Relaxed structures from a DFT study of Cu on Zr's site in ZrO2 (P21/c)

They can include metastable forms and reference structures, such as a clean host or a free molecule. Learned potentials proposed many of the starting structures, and made any amorphous part.

A periodic cell (CuO48Zr23, net moment 1 μB), relaxed in HSE06:
72
Lattice="6.0144 -5.2253 -5.2696 6.0144 5.2253 -5.2696 3.4302 0 10.5104" pbc="T T T"
O 8.536 0.939 -7.08
Zr 10.307 -0.225 -6.868
Zr 7.388 -2.781 -6.396
Zr 7.348 2.431 -6.341
O 9.083 -1.687 -6.085
O 10.928 1.262 -5.359
O 6.222 -1.241 -5.163
O 6.208 3.962 -5.174
O 11.43 -1.269 -5.142
O 8.062 -3.329 -4.476
O 8.104 1.843 -4.362
Zr 9.948 2.657 -4.264
Zr 9.806 -2.389 -4.188
Zr 6.93 0.214 -3.741
Zr 12.115 0.159 -3.748
O 8.699 -0.806 -3.478
O 5.364 1.27 -2.779
O 10.556 1.287 -2.752
O 5.28 -3.798 -2.652
O 5.876 -1.325 -2.55
O 10.987 -1.369 -2.517
O 5.646 3.711 -2.435
O 12.879 0.895 -1.886
O 7.726 -4.532 -1.766
O 7.675 0.837 -1.799
O 2.565 0.906 -1.831
Zr 14.579 -0.23 -1.564
Zr 4.279 -0.216 -1.547
Zr 9.406 -0.237 -1.549
Zr 6.473 -2.824 -1.181
Zr 6.505 2.39 -1.114
O 8.256 -1.827 -0.906
O 8.284 3.427 -0.804
O 3.022 -1.61 -0.629
O 4.929 1.251 -0.125
O 10.093 1.251 -0.131
O 5.451 -1.322 0.041
O 10.518 -1.284 0.115
O 7.269 -3.563 0.695
O 12.425 1.689 0.748
O 7.246 1.72 0.825
Cu 0.939 0.353 0.939
Zr 8.957 -2.418 1.066
Zr 8.986 2.798 1.088
Zr 6.057 0.227 1.498
Zr 11.201 0.221 1.53
O 7.739 -0.935 1.799
O 12.892 -0.881 1.795
O 7.817 4.317 1.809
O 9.682 -3.883 2.448
O 1.97 -0.23 2.401
O 4.477 1.313 2.506
O 9.619 1.334 2.495
O 4.752 -1.382 2.611
O 10.082 -1.326 2.73
O 10.138 3.87 2.733
O 6.789 0.849 3.41
Zr 8.532 -0.224 3.721
Zr 3.512 -0.237 3.844
Zr 5.664 -2.883 4.166
Zr 5.656 2.4 4.153
O 7.313 -1.71 4.445
O 7.338 3.508 4.436
O 9.176 -3.89 5.01
O 9.256 1.284 5.117
O 4.104 1.256 5.154
O 4.59 -1.288 5.377
O 6.435 1.702 6.043
Zr 8.154 -2.438 6.36
Zr 8.141 2.86 6.371
Zr 5.255 0.225 6.805
O 6.919 -0.965 7.143

A periodic cell (CuO48Zr23, charge -1, net moment 2 μB), relaxed in HSE06:
72
Lattice="6.0144 -5.2253 -5.2696 6.0144 5.2253 -5.2696 3.4302 0 10.5104" pbc="T T T"
O 8.541 0.893 -7.086
Zr 10.269 -0.227 -6.81
Zr 7.337 2.431 -6.362
Zr 7.322 -2.884 -6.35
O 9.051 -1.751 -6.049
O 10.929 1.267 -5.41
O 11.377 -1.281 -5.154
O 6.242 4.028 -5.153
O 6.239 -1.235 -5.142
O 8.095 1.748 -4.459
O 8.023 -3.549 -4.434
Zr 9.751 -2.436 -4.174
Zr 9.813 2.848 -4.173
Zr 12.058 0.208 -3.757
Zr 6.91 0.234 -3.743
O 8.623 -0.882 -3.443
O 5.396 -3.922 -2.776
O 10.485 1.342 -2.78
O 5.356 1.363 -2.762
O 5.819 -1.351 -2.519
O 10.945 -1.35 -2.523
O 5.856 3.891 -2.508
O 12.807 0.886 -1.874
O 7.707 -4.347 -1.808
O 2.536 0.877 -1.846
O 7.673 0.881 -1.832
Zr 4.243 -0.226 -1.548
Zr 9.395 -0.222 -1.543
Zr 14.574 -0.182 -1.538
Zr 6.472 -2.84 -1.134
Zr 6.487 2.397 -1.105
O 3.067 -1.735 -0.807
O 8.21 -1.741 -0.826
O 8.215 3.494 -0.807
O 4.918 1.26 -0.132
O 10.073 1.268 -0.138
O 5.387 -1.273 0.108
O 10.531 -1.265 0.114
O 7.251 -3.517 0.764
O 7.253 1.723 0.787
O 12.401 1.715 0.783
Zr 8.969 -2.401 1.08
Zr 8.967 2.846 1.094
Zr 6.06 0.223 1.509
Zr 11.21 0.222 1.527
O 2.656 -0.873 1.849
O 7.774 -0.896 1.812
O 12.916 -0.902 1.839
Cu 1.011 0.142 1.776
O 7.764 4.333 1.817
O 9.673 -3.903 2.433
O 4.498 1.333 2.492
O 9.646 1.346 2.492
O 4.969 -1.351 2.741
O 10.086 -1.356 2.744
O 10.108 3.883 2.725
O 6.831 0.908 3.399
Zr 3.42 -0.24 3.724
Zr 8.535 -0.225 3.724
Zr 5.649 2.402 4.147
Zr 5.639 -2.841 4.153
O 7.305 -1.68 4.456
O 7.341 3.538 4.453
O 9.063 -3.803 4.945
O 4.082 1.273 5.103
O 9.212 1.296 5.115
O 4.524 -1.27 5.375
O 6.421 1.735 6.03
Zr 8.157 -2.448 6.327
Zr 8.16 2.904 6.33
Zr 5.245 0.227 6.756
O 6.935 -0.904 7.074

A periodic cell (CuO48Zr23, charge -2, net moment 1 μB), relaxed in HSE06:
72
Lattice="6.0144 -5.2253 -5.2696 6.0144 5.2253 -5.2696 3.4302 0 10.5104" pbc="T T T"
O 8.492 0.838 -7.073
Zr 10.328 -0.188 -6.842
Zr 7.385 -2.815 -6.361
Zr 7.344 2.38 -6.372
O 9.088 -1.716 -6.093
O 10.93 1.26 -5.331
O 6.242 3.902 -5.194
O 6.254 -1.276 -5.149
O 11.42 -1.255 -5.133
O 8.125 -3.412 -4.467
O 8.092 1.757 -4.447
Zr 9.818 -2.377 -4.189
Zr 9.823 2.859 -4.162
Zr 4.733 -2.467 -4.13
Zr 6.919 0.211 -3.747
Zr 12.06 0.237 -3.73
O 8.67 -0.839 -3.451
O 5.347 1.289 -2.779
O 10.495 1.363 -2.732
O 5.17 -3.779 -2.622
O 5.864 -1.332 -2.531
O 10.971 -1.329 -2.502
O 5.689 3.755 -2.454
O 2.536 0.86 -1.822
O 7.664 0.872 -1.824
O 12.819 0.866 -1.811
O 7.666 -4.336 -1.629
Zr 4.267 -0.241 -1.555
Zr 9.39 -0.217 -1.531
Zr 14.56 -0.222 -1.549
Zr 6.472 -2.873 -1.124
Zr 6.467 2.396 -1.119
O 3.067 -1.757 -0.832
O 8.22 -1.724 -0.811
O 8.226 3.446 -0.845
O 4.917 1.266 -0.137
O 10.063 1.271 -0.124
O 5.379 -1.253 0.102
O 10.54 -1.26 0.115
O 12.382 1.748 0.798
O 7.227 1.752 0.825
O 7.204 -3.424 0.885
Cu 1.213 0.138 0.916
Zr 8.958 -2.395 1.086
Zr 8.962 2.841 1.074
Zr 6.042 0.219 1.528
Zr 11.211 0.228 1.524
O 2.681 -0.812 1.75
O 12.917 -0.865 1.773
O 7.791 -0.845 1.802
O 7.793 4.372 1.796
O 9.662 -3.887 2.48
O 4.499 1.371 2.502
O 9.622 1.356 2.492
O 4.968 -1.342 2.733
O 10.09 -1.346 2.734
O 10.116 3.88 2.718
O 6.803 0.867 3.445
Zr 3.281 -0.177 3.671
Zr 8.529 -0.233 3.727
Zr 5.621 -2.811 4.158
Zr 5.627 2.393 4.163
O 7.365 -1.758 4.425
O 7.349 3.491 4.432
O 9.24 -3.972 5.096
O 9.211 1.247 5.121
O 4.072 1.279 5.136
O 4.518 -1.262 5.368
O 6.397 1.739 6.068
Zr 8.139 2.867 6.369
Zr 5.215 0.214 6.764
O 6.941 -0.902 7.059

A periodic cell (CuO48Zr23, charge -3), relaxed in HSE06:
72
Lattice="6.0144 -5.2253 -5.2696 6.0144 5.2253 -5.2696 3.4302 0 10.5104" pbc="T T T"
O 8.484 0.848 -7.075
Zr 10.312 -0.198 -6.839
Zr 7.338 2.398 -6.371
Zr 7.36 -2.859 -6.329
O 9.067 -1.696 -6.084
O 10.956 1.228 -5.336
O 6.185 3.901 -5.25
O 11.412 -1.275 -5.124
O 6.251 -1.246 -5.142
O 8.098 -3.398 -4.492
O 8.097 1.745 -4.46
Zr 9.783 -2.384 -4.199
Zr 9.86 2.828 -4.153
Zr 4.739 -2.479 -4.139
Zr 6.914 0.222 -3.749
Zr 12.057 0.221 -3.721
O 8.654 -0.85 -3.433
O 5.352 1.287 -2.785
O 10.483 1.348 -2.735
O 5.16 -3.776 -2.607
O 5.875 -1.334 -2.527
O 10.955 -1.331 -2.494
O 5.665 3.74 -2.44
O 2.561 0.882 -1.851
O 7.671 0.887 -1.826
O 12.793 0.872 -1.82
O 7.707 -4.314 -1.611
Zr 4.267 -0.253 -1.563
Zr 9.386 -0.218 -1.521
Zr 14.567 -0.192 -1.535
Zr 6.48 -2.886 -1.127
Zr 6.456 2.386 -1.107
O 3.072 -1.753 -0.821
O 8.215 -1.714 -0.794
O 8.189 3.465 -0.8
O 4.909 1.254 -0.139
O 10.052 1.276 -0.122
O 5.385 -1.262 0.108
O 10.532 -1.254 0.127
Cu 1.4 0.001 0.816
O 7.23 1.734 0.824
O 12.365 1.751 0.81
O 7.213 -3.441 0.891
Zr 8.962 -2.397 1.096
Zr 8.954 2.845 1.087
Zr 6.043 0.213 1.533
Zr 11.199 0.233 1.532
O 7.796 -0.853 1.813
O 12.905 -0.861 1.779
O 7.779 4.357 1.821
O 2.778 -0.952 1.884
O 9.675 -3.911 2.458
O 4.492 1.353 2.494
O 9.617 1.36 2.497
O 10.078 -1.358 2.746
O 10.124 3.884 2.709
O 5.067 -1.356 2.753
O 6.821 0.906 3.426
Zr 3.299 -0.206 3.693
Zr 8.527 -0.233 3.736
Zr 5.631 -2.812 4.167
Zr 5.629 2.397 4.159
O 7.305 3.536 4.45
O 7.309 -1.677 4.459
O 9.028 -3.794 4.963
O 4.093 1.293 5.141
O 9.207 1.264 5.118
O 4.496 -1.26 5.371
O 6.415 1.73 6.05
Zr 8.133 2.882 6.355
Zr 5.229 0.216 6.761
O 6.937 -0.907 7.072

A periodic cell (CuO48Zr23, charge -1), relaxed in HSE06:
72
Lattice="6.0144 -5.2253 -5.2696 6.0144 5.2253 -5.2696 3.4302 0 10.5104" pbc="T T T"
O 8.491 0.834 -7.076
Zr 10.326 -0.182 -6.842
Zr 7.398 -2.792 -6.394
Zr 7.36 2.361 -6.381
O 9.08 -1.727 -6.064
O 10.921 1.275 -5.326
O 6.249 -1.298 -5.15
O 11.414 -1.25 -5.123
O 6.297 3.938 -5.135
O 8.116 -3.474 -4.449
O 8.102 1.748 -4.447
Zr 9.857 -2.371 -4.172
Zr 9.815 2.85 -4.19
Zr 4.705 -2.439 -4.103
Zr 4.701 2.856 -4.11
Zr 6.924 0.202 -3.743
Zr 12.065 0.247 -3.727
O 8.665 -0.873 -3.445
O 5.349 1.282 -2.775
O 10.507 1.363 -2.737
O 5.158 -3.773 -2.619
O 5.855 -1.324 -2.527
O 10.982 -1.332 -2.503
O 5.675 3.745 -2.435
O 2.53 0.865 -1.815
O 7.671 0.87 -1.834
O 12.838 0.868 -1.805
O 7.646 -4.331 -1.634
Zr 14.552 -0.242 -1.575
Zr 4.265 -0.227 -1.544
Zr 9.394 -0.219 -1.532
Zr 6.468 -2.857 -1.122
Zr 6.478 2.389 -1.117
O 8.231 3.456 -0.865
O 3.072 -1.764 -0.844
O 8.218 -1.719 -0.806
O 4.915 1.276 -0.128
O 10.067 1.274 -0.129
O 10.544 -1.263 0.112
O 5.371 -1.244 0.103
Cu 1.236 0.167 0.794
O 12.388 1.741 0.791
O 7.23 1.75 0.823
O 7.204 -3.426 0.88
Zr 8.949 -2.388 1.085
Zr 8.967 2.833 1.066
Zr 6.039 0.223 1.528
Zr 11.209 0.225 1.514
O 2.609 -0.723 1.651
O 7.775 -0.852 1.815
O 12.913 -0.874 1.786
O 7.797 4.367 1.793
O 9.655 -3.878 2.487
O 9.624 1.349 2.487
O 4.494 1.378 2.511
O 4.881 -1.332 2.707
O 10.091 -1.341 2.732
O 10.111 3.872 2.729
O 6.792 0.858 3.456
Zr 8.523 -0.23 3.728
Zr 3.265 -0.144 3.678
Zr 5.611 -2.807 4.156
Zr 5.634 2.394 4.175
O 7.373 -1.777 4.423
O 7.396 3.472 4.446
O 9.353 -4.051 5.14
O 4.065 1.276 5.135
O 9.222 1.258 5.124
O 4.525 -1.264 5.372
O 6.388 1.741 6.081
Zr 5.204 0.213 6.771
O 6.935 -0.898 7.065

A periodic cell (CuO48Zr23, charge +3), relaxed in DD-RSH-CAM:
72
Lattice="6.0144 -5.2253 -5.2696 6.0144 5.2253 -5.2696 3.4302 0 10.5104" pbc="T T T"
O 8.667 1.016 -7.214
Zr 10.306 -0.281 -6.823
Zr 7.435 -2.799 -6.372
O 9.037 -1.596 -5.961
O 10.97 1.283 -5.384
O 6.192 -1.308 -5.117
O 11.423 -1.26 -5.104
O 6.405 3.82 -5.137
O 8.31 -3.57 -4.605
O 8.21 1.597 -4.591
O 7.625 4.253 -4.609
Zr 9.918 2.577 -4.19
Zr 9.902 -2.357 -4.13
Zr 4.648 2.788 -4.054
Zr 6.975 0.154 -3.75
Cu 6.902 -4.088 -3.695
Zr 12.173 0.172 -3.736
O 8.631 -0.992 -3.325
O 5.391 1.209 -2.775
O 10.625 1.303 -2.76
O 5.378 -3.887 -2.726
O 5.825 -1.339 -2.512
O 11.011 -1.329 -2.462
O 5.665 3.694 -2.431
O 7.78 -4.155 -2.122
O 2.663 1.034 -1.931
O 7.785 0.98 -1.939
O 12.972 1.006 -1.912
Zr 4.321 -0.099 -1.551
Zr 9.406 -0.24 -1.506
Zr 14.584 -0.175 -1.548
Zr 6.507 -2.788 -1.091
Zr 6.563 2.389 -1.11
O 8.169 3.648 -0.799
O 8.139 -1.615 -0.683
O 2.611 -1.326 -0.272
O 10.111 1.29 -0.159
O 5.012 1.285 -0.119
O 5.227 -1.339 0.045
O 10.521 -1.289 0.14
O 7.375 -3.659 0.633
O 7.34 1.648 0.747
O 12.462 1.62 0.668
Zr 8.959 -2.388 1.12
Zr 8.989 2.83 1.088
Zr 11.241 0.196 1.489
Zr 6.069 0.251 1.518
O 7.604 -1.07 1.943
O 12.845 -1.008 1.899
O 7.78 4.258 1.925
O 9.707 -3.917 2.523
O 9.668 1.289 2.454
O 4.549 1.353 2.528
O 4.537 -1.315 2.655
O 10.043 -1.344 2.757
O 10.091 3.842 2.769
O 6.873 0.95 3.338
Zr 8.493 -0.274 3.74
Zr 3.381 -0.077 3.842
Zr 10.715 2.23 4.044
Zr 5.629 -2.843 4.177
Zr 5.721 2.406 4.17
O 7.211 -1.59 4.61
O 7.479 3.549 4.581
O 9.266 1.219 5.088
O 9.363 -3.919 5.244
O 4.124 1.302 5.151
O 4.511 -1.251 5.394
O 6.479 1.605 5.995
Zr 8.039 -2.366 6.388
Zr 5.231 0.203 6.831
O 6.789 -1.093 7.369

A periodic cell (CuO48Zr23, charge +1), relaxed in DD-RSH-CAM:
72
Lattice="6.0144 -5.2253 -5.2696 6.0144 5.2253 -5.2696 3.4302 0 10.5104" pbc="T T T"
O 8.548 0.965 -7.108
Zr 10.291 -0.222 -6.858
Zr 7.405 -2.747 -6.436
Zr 7.382 2.417 -6.338
O 9.063 -1.673 -6.021
O 10.946 1.262 -5.374
O 6.2 -1.242 -5.154
O 11.403 -1.282 -5.105
O 6.212 4.062 -5.065
O 8.01 -3.371 -4.475
O 8.138 1.792 -4.403
Zr 9.958 2.645 -4.263
Zr 9.836 -2.379 -4.155
Zr 4.69 2.856 -4.101
Zr 12.132 0.161 -3.754
Zr 6.937 0.215 -3.743
O 8.674 -0.866 -3.437
O 5.377 1.262 -2.784
O 10.59 1.271 -2.763
O 5.289 -3.8 -2.672
O 10.978 -1.383 -2.503
O 5.847 -1.316 -2.541
O 5.609 3.703 -2.396
O 7.758 -4.493 -1.906
O 12.924 0.922 -1.913
O 2.574 0.938 -1.849
O 7.7 0.867 -1.837
Zr 14.564 -0.259 -1.57
Zr 4.268 -0.215 -1.534
Zr 9.402 -0.245 -1.546
Zr 6.464 -2.819 -1.187
Zr 6.504 2.374 -1.113
O 8.232 -1.805 -0.879
O 8.246 3.48 -0.808
O 3.006 -1.579 -0.589
O 4.935 1.247 -0.123
O 10.114 1.26 -0.149
O 5.445 -1.334 0.048
O 10.499 -1.286 0.123
O 7.3 -3.617 0.639
O 12.454 1.657 0.716
O 7.27 1.688 0.786
Cu 0.962 0.413 0.886
Zr 8.94 -2.419 1.059
Zr 8.984 2.793 1.079
Zr 6.07 0.221 1.497
Zr 11.198 0.225 1.519
O 7.72 -0.969 1.835
O 12.859 -0.914 1.845
O 7.797 4.271 1.846
O 1.891 -0.208 2.297
O 9.692 -3.874 2.436
O 4.485 1.302 2.49
O 9.634 1.333 2.474
O 4.728 -1.383 2.623
O 10.071 -1.309 2.738
O 10.12 3.87 2.771
O 6.805 0.873 3.386
Zr 8.528 -0.213 3.725
Zr 3.502 -0.24 3.833
Zr 5.681 -2.889 4.162
Zr 5.668 2.391 4.163
O 7.311 -1.695 4.479
O 7.354 3.515 4.484
O 9.293 -3.945 5.022
O 4.12 1.247 5.128
O 9.276 1.319 5.11
O 4.562 -1.287 5.382
O 6.442 1.682 6.035
Zr 8.123 -2.401 6.385
Zr 5.242 0.227 6.805
O 6.885 -0.987 7.178

A periodic cell (CuO48Zr23, net moment 1 μB), relaxed in DD-RSH-CAM:
72
Lattice="6.0144 -5.2253 -5.2696 6.0144 5.2253 -5.2696 3.4302 0 10.5104" pbc="T T T"
O 8.551 0.959 -7.113
Zr 10.294 -0.226 -6.87
Zr 7.393 -2.784 -6.397
Zr 7.356 2.428 -6.342
O 9.067 -1.654 -6.067
O 10.939 1.267 -5.374
O 6.194 3.951 -5.163
O 11.415 -1.27 -5.131
O 6.207 -1.248 -5.15
O 8.097 -3.361 -4.523
O 8.126 1.803 -4.402
Zr 9.952 2.65 -4.267
Zr 9.8 -2.388 -4.189
Zr 6.933 0.215 -3.746
Zr 12.122 0.157 -3.749
O 8.672 -0.849 -3.442
O 5.375 1.26 -2.791
O 10.571 1.275 -2.766
O 5.31 -3.805 -2.669
O 10.974 -1.368 -2.502
O 5.86 -1.324 -2.543
O 5.626 3.703 -2.428
O 2.576 0.923 -1.859
O 12.895 0.909 -1.903
O 7.771 -4.469 -1.786
O 7.696 0.87 -1.833
Zr 14.573 -0.238 -1.556
Zr 4.271 -0.221 -1.548
Zr 9.403 -0.243 -1.547
Zr 6.47 -2.814 -1.173
Zr 6.506 2.384 -1.115
O 8.232 -1.794 -0.867
O 8.258 3.459 -0.776
O 3.013 -1.592 -0.61
O 4.949 1.247 -0.137
O 10.11 1.256 -0.145
O 5.441 -1.326 0.048
O 10.499 -1.284 0.128
O 7.276 -3.577 0.687
O 12.438 1.669 0.721
O 7.264 1.694 0.797
Cu 0.914 0.352 0.974
Zr 8.949 -2.417 1.074
Zr 8.982 2.802 1.089
Zr 6.067 0.231 1.5
Zr 11.203 0.223 1.525
O 7.726 -0.956 1.831
O 12.883 -0.895 1.813
O 7.796 4.289 1.841
O 9.696 -3.886 2.437
O 1.973 -0.196 2.428
O 4.504 1.31 2.495
O 9.633 1.334 2.48
O 4.734 -1.388 2.619
O 10.071 -1.321 2.743
O 10.124 3.872 2.745
O 6.813 0.877 3.388
Zr 8.528 -0.225 3.725
Zr 3.508 -0.24 3.849
Zr 5.674 -2.889 4.159
Zr 5.66 2.397 4.151
O 7.297 -1.687 4.468
O 7.319 3.531 4.467
O 9.188 -3.892 5.002
O 4.119 1.259 5.142
O 9.269 1.283 5.105
O 4.574 -1.291 5.384
O 6.446 1.68 6.022
Zr 8.142 -2.433 6.357
Zr 8.127 2.853 6.373
Zr 5.256 0.224 6.8
O 6.904 -0.983 7.16

A periodic cell (CuO48Zr23, charge -1, net moment 2 μB), relaxed in DD-RSH-CAM:
72
Lattice="6.0144 -5.2253 -5.2696 6.0144 5.2253 -5.2696 3.4302 0 10.5104" pbc="T T T"
O 8.565 0.92 -7.12
Zr 10.27 -0.229 -6.807
Zr 7.347 2.426 -6.368
Zr 7.328 -2.889 -6.344
O 9.037 -1.725 -6.027
O 10.946 1.272 -5.428
O 11.356 -1.287 -5.14
O 6.219 -1.231 -5.124
O 6.227 4.033 -5.136
O 8.028 -3.577 -4.456
O 8.114 1.718 -4.49
Zr 9.732 -2.442 -4.17
Zr 9.799 2.854 -4.167
Zr 12.063 0.206 -3.762
Zr 6.915 0.24 -3.744
O 8.601 -0.911 -3.414
O 5.438 -3.922 -2.797
O 10.502 1.338 -2.799
O 5.374 1.364 -2.776
O 5.801 -1.345 -2.501
O 10.929 -1.348 -2.505
O 5.85 3.906 -2.493
O 2.551 0.902 -1.872
O 7.693 0.912 -1.861
O 12.826 0.913 -1.906
O 7.72 -4.33 -1.842
Zr 4.234 -0.229 -1.545
Zr 9.389 -0.227 -1.542
Zr 14.569 -0.185 -1.535
Zr 6.469 -2.835 -1.134
Zr 6.493 2.4 -1.111
O 3.049 -1.708 -0.778
O 8.189 -1.717 -0.799
O 8.201 3.523 -0.776
O 4.935 1.263 -0.151
O 10.093 1.268 -0.155
O 5.366 -1.277 0.125
O 10.511 -1.27 0.132
O 7.266 -3.546 0.733
O 7.271 1.697 0.757
O 12.422 1.686 0.754
Zr 8.961 -2.401 1.082
Zr 8.961 2.848 1.096
Zr 6.069 0.229 1.503
Zr 11.216 0.224 1.524
O 7.754 -0.925 1.842
Cu 1.029 0.157 1.789
O 7.747 4.304 1.847
O 2.619 -0.907 1.887
O 12.909 -0.921 1.863
O 9.688 -3.905 2.417
O 4.514 1.32 2.476
O 9.663 1.343 2.475
O 10.09 3.883 2.742
O 4.956 -1.353 2.758
O 10.07 -1.354 2.759
O 6.849 0.933 3.371
Zr 3.422 -0.25 3.727
Zr 8.531 -0.229 3.726
Zr 5.652 2.4 4.144
Zr 5.648 -2.851 4.152
O 7.292 -1.659 4.484
O 7.321 3.567 4.485
O 9.066 -3.792 4.928
O 4.099 1.272 5.087
O 9.231 1.303 5.099
O 4.51 -1.274 5.386
O 6.437 1.711 6.004
Zr 8.154 -2.446 6.33
Zr 8.159 2.911 6.332
Zr 5.249 0.231 6.753
O 6.914 -0.93 7.103

A periodic cell (CuO48Zr23, charge -2, net moment 1 μB), relaxed in DD-RSH-CAM:
72
Lattice="6.0144 -5.2253 -5.2696 6.0144 5.2253 -5.2696 3.4302 0 10.5104" pbc="T T T"
O 8.506 0.873 -7.107
Zr 10.312 -0.186 -6.839
Zr 7.391 -2.819 -6.366
Zr 7.346 2.383 -6.373
O 9.066 -1.68 -6.066
O 10.955 1.258 -5.348
O 6.223 3.891 -5.179
O 6.24 -1.285 -5.134
O 11.405 -1.257 -5.12
O 8.161 -3.444 -4.513
O 8.112 1.723 -4.479
Zr 9.813 -2.374 -4.192
Zr 9.821 2.859 -4.164
Zr 4.725 -2.464 -4.127
Zr 6.923 0.211 -3.748
Zr 12.065 0.239 -3.73
O 8.648 -0.873 -3.419
O 5.363 1.283 -2.795
O 10.512 1.36 -2.749
O 5.188 -3.786 -2.631
O 5.847 -1.329 -2.518
O 10.954 -1.325 -2.487
O 5.659 3.742 -2.435
O 7.685 0.903 -1.856
O 2.548 0.883 -1.848
O 12.838 0.896 -1.84
O 7.705 -4.282 -1.679
Zr 4.259 -0.242 -1.555
Zr 9.388 -0.217 -1.528
Zr 14.557 -0.221 -1.547
Zr 6.481 -2.869 -1.124
Zr 6.471 2.386 -1.117
O 3.044 -1.722 -0.801
O 8.201 -1.689 -0.78
O 8.2 3.484 -0.815
O 4.935 1.267 -0.153
O 10.079 1.279 -0.139
O 5.357 -1.251 0.117
O 10.524 -1.261 0.129
O 7.25 1.722 0.795
O 12.404 1.716 0.768
O 7.229 -3.459 0.851
Cu 1.208 0.125 0.954
Zr 8.954 -2.389 1.087
Zr 8.958 2.846 1.078
Zr 6.05 0.224 1.523
Zr 11.211 0.233 1.519
O 2.667 -0.858 1.792
O 7.77 -0.878 1.835
O 12.899 -0.886 1.798
O 7.773 4.343 1.826
O 9.676 -3.885 2.459
O 4.517 1.366 2.484
O 9.636 1.357 2.478
O 4.962 -1.34 2.744
O 10.096 3.884 2.734
O 10.074 -1.34 2.75
O 6.822 0.898 3.416
Zr 3.283 -0.183 3.673
Zr 8.521 -0.236 3.73
Zr 5.627 -2.813 4.156
Zr 5.631 2.393 4.159
O 7.344 -1.726 4.455
O 7.329 3.524 4.465
O 9.259 -3.97 5.08
O 9.229 1.245 5.105
O 4.091 1.284 5.121
O 4.506 -1.268 5.387
O 6.411 1.709 6.038
Zr 8.124 2.863 6.372
Zr 5.216 0.216 6.766
O 6.923 -0.928 7.088

A periodic cell (CuO48Zr23, charge +2, net moment 1 μB), relaxed in HSE06:
72
Lattice="6.0144 -5.2253 -5.2696 6.0144 5.2253 -5.2696 3.4302 0 10.5104" pbc="T T T"
O 8.552 0.962 -7.089
Zr 10.307 -0.22 -6.87
Zr 7.397 -2.721 -6.446
Zr 7.382 2.424 -6.343
O 9.082 -1.694 -6.046
O 10.918 1.266 -5.367
O 6.212 -1.229 -5.165
O 11.411 -1.283 -5.136
O 6.191 4.076 -5.113
Cu 6.9 -4.81 -4.424
O 7.942 -3.345 -4.449
O 8.1 1.848 -4.358
Zr 9.828 -2.381 -4.163
Zr 9.939 2.635 -4.243
Zr 4.698 2.86 -4.112
Zr 12.121 0.149 -3.769
Zr 6.926 0.226 -3.738
O 8.681 -0.831 -3.478
O 5.356 1.296 -2.761
O 10.57 1.259 -2.755
O 5.337 -3.799 -2.663
O 10.985 -1.398 -2.536
O 5.84 -1.286 -2.542
O 5.697 3.754 -2.435
O 7.798 -4.551 -1.984
O 12.917 0.902 -1.929
O 7.685 0.847 -1.806
O 2.551 0.932 -1.818
Zr 9.405 -0.243 -1.56
Zr 4.254 -0.187 -1.523
Zr 6.422 -2.749 -1.16
Zr 6.494 2.38 -1.122
O 8.253 -1.87 -0.942
O 8.272 3.508 -0.857
O 3.007 -1.577 -0.585
O 4.919 1.262 -0.106
O 10.104 1.251 -0.14
O 5.444 -1.325 0.05
O 10.502 -1.297 0.104
O 7.297 -3.639 0.603
O 12.462 1.654 0.735
O 7.262 1.71 0.797
Zr 8.939 -2.43 1.051
Zr 8.996 2.77 1.078
Zr 6.068 0.228 1.499
Zr 11.193 0.215 1.517
O 7.727 -0.961 1.798
O 12.878 -0.904 1.833
O 7.81 4.276 1.797
O 1.925 -0.135 2.289
O 9.672 -3.864 2.45
O 4.438 1.279 2.506
O 9.622 1.33 2.488
O 4.783 -1.407 2.633
O 10.082 -1.301 2.72
O 10.131 3.863 2.745
O 6.771 0.84 3.407
Zr 8.529 -0.21 3.72
Zr 8.541 4.953 3.66
Zr 3.624 -0.298 3.892
Zr 5.704 -2.918 4.165
Zr 5.66 2.401 4.164
O 7.359 3.491 4.447
O 7.337 -1.725 4.463
O 9.236 -3.922 5.003
O 9.264 1.324 5.117
O 4.125 1.226 5.158
O 4.618 -1.308 5.396
O 6.435 1.706 6.057
Zr 8.124 -2.388 6.387
Zr 5.249 0.239 6.829
O 6.89 -0.97 7.177

A periodic cell (CuO48Zr23, charge +1), relaxed in HSE06:
72
Lattice="6.0144 -5.2253 -5.2696 6.0144 5.2253 -5.2696 3.4302 0 10.5104" pbc="T T T"
O 8.549 0.944 -7.082
Zr 10.299 -0.23 -6.869
Zr 7.374 -2.776 -6.395
Zr 7.355 2.435 -6.342
O 9.08 -1.697 -6.08
O 10.911 1.261 -5.368
O 11.425 -1.274 -5.155
O 6.223 -1.246 -5.155
O 6.203 3.975 -5.18
O 8.05 -3.366 -4.466
Cu 6.823 -4.83 -4.323
O 8.085 1.863 -4.344
Zr 9.797 -2.394 -4.189
Zr 9.932 2.635 -4.249
Zr 12.112 0.143 -3.76
Zr 6.925 0.219 -3.739
O 8.686 -0.816 -3.48
O 5.362 1.294 -2.765
O 10.552 1.262 -2.75
O 5.354 -3.809 -2.661
O 10.981 -1.392 -2.529
O 5.852 -1.298 -2.542
O 5.705 3.754 -2.454
O 12.888 0.88 -1.908
O 7.797 -4.522 -1.821
O 7.68 0.84 -1.798
O 2.556 0.914 -1.827
Zr 9.405 -0.246 -1.556
Zr 14.58 -0.246 -1.585
Zr 4.257 -0.199 -1.538
Zr 6.42 -2.751 -1.142
Zr 6.493 2.386 -1.122
O 8.253 -1.87 -0.931
O 8.286 3.485 -0.851
O 3.02 -1.606 -0.615
O 10.099 1.247 -0.134
O 4.931 1.256 -0.117
O 5.441 -1.314 0.058
O 10.503 -1.295 0.112
O 7.275 -3.599 0.658
O 12.438 1.673 0.748
O 7.261 1.725 0.806
Zr 8.949 -2.43 1.067
Zr 8.998 2.786 1.085
Zr 6.072 0.239 1.5
Zr 11.2 0.212 1.533
O 7.738 -0.946 1.794
O 12.901 -0.886 1.808
O 7.817 4.3 1.795
O 1.915 -0.101 2.442
O 9.68 -3.88 2.452
O 4.452 1.276 2.51
O 9.62 1.334 2.494
O 4.783 -1.404 2.626
O 10.084 -1.32 2.732
O 10.14 3.866 2.725
O 6.782 0.846 3.406
Zr 8.534 -0.222 3.725
Zr 3.628 -0.285 3.893
Zr 5.697 -2.92 4.164
Zr 5.661 2.406 4.161
O 7.337 3.506 4.434
O 7.317 -1.708 4.453
O 9.138 -3.878 4.99
O 9.257 1.286 5.119
O 4.124 1.236 5.167
O 4.623 -1.31 5.389
O 6.442 1.708 6.05
Zr 8.14 -2.422 6.364
Zr 8.143 2.862 6.369
Zr 5.263 0.233 6.818
O 6.911 -0.962 7.152
